Relaxed structures: Cs2NaIrCl6

A uniaxial stress strained Cs2NaIrCl6 along [110]. Positive strain is tensile. The atoms and the rest of the lattice relaxed, so that the only stress is the imposed one.

Cs2NaIrCl6 (Fm-3m), relaxed in vdW-DF3-opt2 (Quantum ESPRESSO):
{"group": "Fm-3m", "cell": {"a": 10.22}, "sites": [["Cl", "24e", 0, 0, 0.2684], ["Cs", "8c", 0.25, 0.25, 0.25], ["Ir", "4b", 0, 0, 0.5], ["Na", "4a", 0, 0, 0]]}

Cs2NaIrCl6 (Fm-3m), relaxed in r2SCAN+D3(BJ) (our DFT code):
{"group": "Fm-3m", "cell": {"a": 10.226}, "sites": [["Cl", "24e", 0, 0, 0.2688], ["Cs", "8c", 0.25, 0.25, 0.25], ["Ir", "4b", 0, 0, 0.5], ["Na", "4a", 0, 0, 0]]}

Cs2NaIrCl6 (Fm-3m), relaxed in rev-vdW-DF2 (CP2K):
{"group": "Fm-3m", "cell": {"a": 10.303}, "sites": [["Cl", "24e", 0, 0, 0.2694], ["Cs", "8c", 0.25, 0.25, 0.25], ["Ir", "4b", 0, 0, 0.5], ["Na", "4a", 0, 0, 0]]}

Cs2NaIrCl6 (Fm-3m), -0.8% uniaxial strain along [110], relaxed in r2SCAN (our DFT code):
{"group": "Immm", "cell": {"a": 7.235, "b": 7.311, "c": 10.332}, "sites": [["Cl", "4i", 0, 0, 0.2707], ["Cl", "8n", 0.231, 0.2294, 0.5], ["Cs", "4j", 0, 0.5, 0.2502], ["Ir", "2c", 0, 0, 0.5], ["Na", "2a", 0, 0, 0]]}

Cs2NaIrCl6 (Fm-3m), -0.8% uniaxial strain along [110], relaxed in PBEsol (our DFT code):
{"group": "Immm", "cell": {"a": 7.163, "b": 7.242, "c": 10.229}, "sites": [["Cl", "4i", 0, 0, 0.2709], ["Cl", "8n", 0.2308, 0.2291, 0.5], ["Cs", "4j", 0, 0.5, 0.2501], ["Ir", "2c", 0, 0, 0.5], ["Na", "2a", 0, 0, 0]]}

Cs2NaIrCl6 (Fm-3m), -0.8% uniaxial strain along [110], relaxed in vdW-DF3-opt2 (Quantum ESPRESSO):
{"group": "Immm", "cell": {"a": 7.169, "b": 7.248, "c": 10.234}, "sites": [["Cl", "4i", 0, 0, 0.2687], ["Cl", "8n", 0.2328, 0.2312, 0.5], ["Cs", "4j", 0, 0.5, 0.2503], ["Ir", "2c", 0, 0, 0.5], ["Na", "2a", 0, 0, 0]]}

Cs2NaIrCl6 (Fm-3m), -0.8% uniaxial strain along [110], relaxed in r2SCAN+D3(BJ) (our DFT code):
{"group": "Immm", "cell": {"a": 7.173, "b": 7.25, "c": 10.242}, "sites": [["Cl", "4i", 0, 0, 0.2692], ["Cl", "8n", 0.2324, 0.2308, 0.5], ["Cs", "4j", 0, 0.5, 0.2504], ["Ir", "2c", 0, 0, 0.5], ["Na", "2a", 0, 0, 0]]}

Cs2NaIrCl6 (Fm-3m), -0.8% uniaxial strain along [110], relaxed in rev-vdW-DF2 (CP2K):
{"group": "Immm", "cell": {"a": 7.227, "b": 7.308, "c": 10.322}, "sites": [["Cl", "4i", 0, 0, 0.2698], ["Cl", "8n", 0.2319, 0.2303, 0.5], ["Cs", "4j", 0, 0.5, 0.2505], ["Ir", "2c", 0, 0, 0.5], ["Na", "2a", 0, 0, 0]]}

Cs2NaIrCl6 (Fm-3m), +0.8% uniaxial strain along [110], relaxed in r2SCAN (our DFT code):
{"group": "Immm", "cell": {"a": 7.275, "b": 7.352, "c": 10.296}, "sites": [["Cl", "4i", 0, 0, 0.2699], ["Cl", "8n", 0.23, 0.2284, 0.5], ["Cs", "4j", 0, 0.5, 0.2502], ["Ir", "2c", 0, 0, 0.5], ["Na", "2a", 0, 0, 0]]}

Cs2NaIrCl6 (Fm-3m), +0.8% uniaxial strain along [110], relaxed in PBEsol (our DFT code):
{"group": "Immm", "cell": {"a": 7.201, "b": 7.279, "c": 10.196}, "sites": [["Cl", "4i", 0, 0, 0.2702], ["Cl", "8n", 0.2298, 0.2281, 0.5], ["Cs", "4j", 0, 0.5, 0.2501], ["Ir", "2c", 0, 0, 0.5], ["Na", "2a", 0, 0, 0]]}

Cs2NaIrCl6 (Fm-3m), +0.8% uniaxial strain along [110], relaxed in vdW-DF3-opt2 (Quantum ESPRESSO):
{"group": "Immm", "cell": {"a": 7.206, "b": 7.285, "c": 10.206}, "sites": [["Cl", "4i", 0, 0, 0.2682], ["Cl", "8n", 0.2319, 0.2303, 0.5], ["Cs", "4j", 0, 0.5, 0.2503], ["Ir", "2c", 0, 0, 0.5], ["Na", "2a", 0, 0, 0]]}

Cs2NaIrCl6 (Fm-3m), +0.8% uniaxial strain along [110], relaxed in r2SCAN+D3(BJ) (our DFT code):
{"group": "Immm", "cell": {"a": 7.212, "b": 7.289, "c": 10.21}, "sites": [["Cl", "4i", 0, 0, 0.2685], ["Cl", "8n", 0.2315, 0.2299, 0.5], ["Cs", "4j", 0, 0.5, 0.2503], ["Ir", "2c", 0, 0, 0.5], ["Na", "2a", 0, 0, 0]]}

Cs2NaIrCl6 (Fm-3m), +0.8% uniaxial strain along [110], relaxed in rev-vdW-DF2 (CP2K):
{"group": "Immm", "cell": {"a": 7.275, "b": 7.344, "c": 10.283}, "sites": [["Cl", "4i", 0, 0, 0.269], ["Cl", "8n", 0.2308, 0.2293, 0.5], ["Cs", "4j", 0, 0.5, 0.2504], ["Ir", "2c", 0, 0, 0.5], ["Na", "2a", 0, 0, 0]]}

Cs2NaIrCl6 (Fm-3m), +1.6% uniaxial strain along [110], relaxed in r2SCAN (our DFT code):
{"group": "Immm", "cell": {"a": 7.26, "b": 7.41, "c": 10.277}, "sites": [["Cl", "4i", 0, 0, 0.2695], ["Cl", "8n", 0.2303, 0.2271, 0.5], ["Cs", "4j", 0, 0.5, 0.2505], ["Ir", "2c", 0, 0, 0.5], ["Na", "2a", 0, 0, 0]]}

Cs2NaIrCl6 (Fm-3m), +1.6% uniaxial strain along [110], relaxed in PBEsol (our DFT code):
{"group": "Immm", "cell": {"a": 7.182, "b": 7.337, "c": 10.179}, "sites": [["Cl", "4i", 0, 0, 0.2699], ["Cl", "8n", 0.2301, 0.2268, 0.5], ["Cs", "4j", 0, 0.5, 0.2502], ["Ir", "2c", 0, 0, 0.5], ["Na", "2a", 0, 0, 0]]}

Cs2NaIrCl6 (Fm-3m), +1.6% uniaxial strain along [110], relaxed in vdW-DF3-opt2 (Quantum ESPRESSO):
{"group": "Immm", "cell": {"a": 7.186, "b": 7.342, "c": 10.191}, "sites": [["Cl", "4i", 0, 0, 0.2679], ["Cl", "8n", 0.2323, 0.229, 0.5], ["Cs", "4j", 0, 0.5, 0.2506], ["Ir", "2c", 0, 0, 0.5], ["Na", "2a", 0, 0, 0]]}

Cs2NaIrCl6 (Fm-3m), +1.6% uniaxial strain along [110], relaxed in r2SCAN+D3(BJ) (our DFT code):
{"group": "Immm", "cell": {"a": 7.195, "b": 7.347, "c": 10.193}, "sites": [["Cl", "4i", 0, 0, 0.2682], ["Cl", "8n", 0.2318, 0.2286, 0.5], ["Cs", "4j", 0, 0.5, 0.2507], ["Ir", "2c", 0, 0, 0.5], ["Na", "2a", 0, 0, 0]]}

Cs2NaIrCl6 (Fm-3m), +1.6% uniaxial strain along [110], relaxed in rev-vdW-DF2 (CP2K):
{"group": "Immm", "cell": {"a": 7.255, "b": 7.402, "c": 10.273}, "sites": [["Cl", "4i", 0, 0, 0.2688], ["Cl", "8n", 0.2312, 0.228, 0.5], ["Cs", "4j", 0, 0.5, 0.2507], ["Ir", "2c", 0, 0, 0.5], ["Na", "2a", 0, 0, 0]]}

Cs2NaIrCl6 (Fm-3m), +1.6% uniaxial strain along [110], other dimensions held, relaxed in r2SCAN (our DFT code):
{"group": "Immm", "cell": {"a": 7.293, "b": 7.41, "c": 10.314}, "sites": [["Cl", "4i", 0, 0, 0.2702], ["Cl", "8n", 0.2295, 0.2271, 0.5], ["Cs", "4j", 0, 0.5, 0.2503], ["Ir", "2c", 0, 0, 0.5], ["Na", "2a", 0, 0, 0]]}

Cs2NaIrCl6 (Fm-3m), +1.6% uniaxial strain along [110], other dimensions held, relaxed in PBEsol (our DFT code):
{"group": "Immm", "cell": {"a": 7.221, "b": 7.337, "c": 10.212}, "sites": [["Cl", "4i", 0, 0, 0.2704], ["Cl", "8n", 0.2292, 0.2268, 0.5], ["Cs", "4j", 0, 0.5, 0.2501], ["Ir", "2c", 0, 0, 0.5], ["Na", "2a", 0, 0, 0]]}

Cs2NaIrCl6 (Fm-3m), +1.6% uniaxial strain along [110], other dimensions held, relaxed in vdW-DF3-opt2 (Quantum ESPRESSO):
{"group": "Immm", "cell": {"a": 7.227, "b": 7.342, "c": 10.22}, "sites": [["Cl", "4i", 0, 0, 0.2683], ["Cl", "8n", 0.2314, 0.229, 0.5], ["Cs", "4j", 0, 0.5, 0.2504], ["Ir", "2c", 0, 0, 0.5], ["Na", "2a", 0, 0, 0]]}

Cs2NaIrCl6 (Fm-3m), +1.6% uniaxial strain along [110], other dimensions held, relaxed in r2SCAN+D3(BJ) (our DFT code):
{"group": "Immm", "cell": {"a": 7.231, "b": 7.347, "c": 10.226}, "sites": [["Cl", "4i", 0, 0, 0.2687], ["Cl", "8n", 0.231, 0.2286, 0.5], ["Cs", "4j", 0, 0.5, 0.2505], ["Ir", "2c", 0, 0, 0.5], ["Na", "2a", 0, 0, 0]]}

Cs2NaIrCl6 (Fm-3m), +1.6% uniaxial strain along [110], other dimensions held, relaxed in rev-vdW-DF2 (CP2K):
{"group": "Immm", "cell": {"a": 7.285, "b": 7.402, "c": 10.303}, "sites": [["Cl", "4i", 0, 0, 0.2693], ["Cl", "8n", 0.2305, 0.2279, 0.5], ["Cs", "4j", 0, 0.5, 0.2504], ["Ir", "2c", 0, 0, 0.5], ["Na", "2a", 0, 0, 0]]}
